Relaxed structures: Nb3Ru

In Nb3Ru, every Ru atom was replaced by Fe, Co or Rh. Each began in the structure of Nb3Ru, and the atoms and the lattice relaxed within its symmetry.

Nb3Ru (Fm-3m), relaxed in optB88-vdW (VASP):
{"group": "Fm-3m", "cell": {"a": 6.445}, "sites": [["Nb", "4a", 0, 0, 0], ["Nb", "8c", 0.25, 0.25, 0.25], ["Ru", "4b", 0, 0, 0.5]]}

Nb3Ru (Fm-3m), relaxed in mBEEF (VASP):
{"group": "Fm-3m", "cell": {"a": 6.385}, "sites": [["Nb", "4a", 0, 0, 0], ["Nb", "8c", 0.25, 0.25, 0.25], ["Ru", "4b", 0, 0, 0.5]]}

Nb3Fe (Fm-3m), relaxed in r2SCAN (our DFT code) (doubtful: a missing or small moment may come from starting with too little spin, or none):
{"group": "Fm-3m", "cell": {"a": 6.327}, "sites": [["Fe", "4b", 0, 0, 0.5], ["Nb", "4a", 0, 0, 0], ["Nb", "8c", 0.25, 0.25, 0.25]]}

Nb3Fe (Fm-3m), relaxed in PBEsol (our DFT code):
{"group": "Fm-3m", "cell": {"a": 6.277}, "sites": [["Fe", "4b", 0, 0, 0.5], ["Nb", "4a", 0, 0, 0], ["Nb", "8c", 0.25, 0.25, 0.25]]}

Nb3Fe (Fm-3m), relaxed in mBEEF (VASP) (doubtful: a missing or small moment may come from starting with too little spin, or none):
{"group": "Fm-3m", "cell": {"a": 6.284}, "sites": [["Fe", "4b", 0, 0, 0.5], ["Nb", "4a", 0, 0, 0], ["Nb", "8c", 0.25, 0.25, 0.25]]}

Nb3Fe (Fm-3m), relaxed in HISS (our DFT code) (doubtful: a missing or small moment may come from starting with too little spin, or none):
{"group": "Fm-3m", "cell": {"a": 6.324}, "sites": [["Fe", "4b", 0, 0, 0.5], ["Nb", "4a", 0, 0, 0], ["Nb", "8c", 0.25, 0.25, 0.25]]}

Nb3Fe (Fm-3m), relaxed in HSE06 (our DFT code) (doubtful: a missing or small moment may come from starting with too little spin, or none):
{"group": "Fm-3m", "cell": {"a": 6.308}, "sites": [["Fe", "4b", 0, 0, 0.5], ["Nb", "4a", 0, 0, 0], ["Nb", "8c", 0.25, 0.25, 0.25]]}

Nb3Co (Fm-3m), relaxed in PBEsol (our DFT code):
{"group": "Fm-3m", "cell": {"a": 6.283}, "sites": [["Co", "4b", 0, 0, 0.5], ["Nb", "4a", 0, 0, 0], ["Nb", "8c", 0.25, 0.25, 0.25]]}

Nb3Co (Fm-3m), relaxed in optB88-vdW (VASP):
{"group": "Fm-3m", "cell": {"a": 6.346}, "sites": [["Co", "4b", 0, 0, 0.5], ["Nb", "4a", 0, 0, 0], ["Nb", "8c", 0.25, 0.25, 0.25]]}

Nb3Co (Fm-3m), relaxed in mBEEF (VASP):
{"group": "Fm-3m", "cell": {"a": 6.289}, "sites": [["Co", "4b", 0, 0, 0.5], ["Nb", "4a", 0, 0, 0], ["Nb", "8c", 0.25, 0.25, 0.25]]}

Nb3Co (Fm-3m), relaxed in HISS (our DFT code):
{"group": "Fm-3m", "cell": {"a": 6.309}, "sites": [["Co", "4b", 0, 0, 0.5], ["Nb", "4a", 0, 0, 0], ["Nb", "8c", 0.25, 0.25, 0.25]]}

Nb3Co (Fm-3m), relaxed in HSE06 (our DFT code):
{"group": "Fm-3m", "cell": {"a": 6.312}, "sites": [["Co", "4b", 0, 0, 0.5], ["Nb", "4a", 0, 0, 0], ["Nb", "8c", 0.25, 0.25, 0.25]]}

Nb3Co (Fm-3m), relaxed in LDA (SIESTA):
{"group": "Fm-3m", "cell": {"a": 6.24}, "sites": [["Co", "4b", 0, 0, 0.5], ["Nb", "4a", 0, 0, 0], ["Nb", "8c", 0.25, 0.25, 0.25]]}

Nb3Rh (Fm-3m), relaxed in mBEEF (VASP):
{"group": "Fm-3m", "cell": {"a": 6.398}, "sites": [["Nb", "4a", 0, 0, 0], ["Nb", "8c", 0.25, 0.25, 0.25], ["Rh", "4b", 0, 0, 0.5]]}

Nb3Fe (Fm-3m), held on the lattice of Nb3Ru, spin-polarized, relaxed in r2SCAN (our DFT code):
{"group": "Fm-3m", "cell": {"a": 6.431}, "sites": [["Fe", "4b", 0, 0, 0.5], ["Nb", "4a", 0, 0, 0], ["Nb", "8c", 0.25, 0.25, 0.25]]}

Nb3Fe (Fm-3m), held on the lattice of Nb3Ru, spin-polarized, relaxed in PBEsol (our DFT code):
{"group": "Fm-3m", "cell": {"a": 6.383}, "sites": [["Fe", "4b", 0, 0, 0.5], ["Nb", "4a", 0, 0, 0], ["Nb", "8c", 0.25, 0.25, 0.25]]}

Nb3Fe (Fm-3m), held on the lattice of Nb3Ru, spin-polarized, relaxed in mBEEF (VASP):
{"group": "Fm-3m", "cell": {"a": 6.384}, "sites": [["Fe", "4b", 0, 0, 0.5], ["Nb", "4a", 0, 0, 0], ["Nb", "8c", 0.25, 0.25, 0.25]]}

Nb3Fe (Fm-3m), held on the lattice of Nb3Ru, spin-polarized, relaxed in HISS (our DFT code):
{"group": "Fm-3m", "cell": {"a": 6.392}, "sites": [["Fe", "4b", 0, 0, 0.5], ["Nb", "4a", 0, 0, 0], ["Nb", "8c", 0.25, 0.25, 0.25]]}

Nb3Fe (Fm-3m), held on the lattice of Nb3Ru, spin-polarized, relaxed in HSE06 (our DFT code):
{"group": "Fm-3m", "cell": {"a": 6.399}, "sites": [["Fe", "4b", 0, 0, 0.5], ["Nb", "4a", 0, 0, 0], ["Nb", "8c", 0.25, 0.25, 0.25]]}
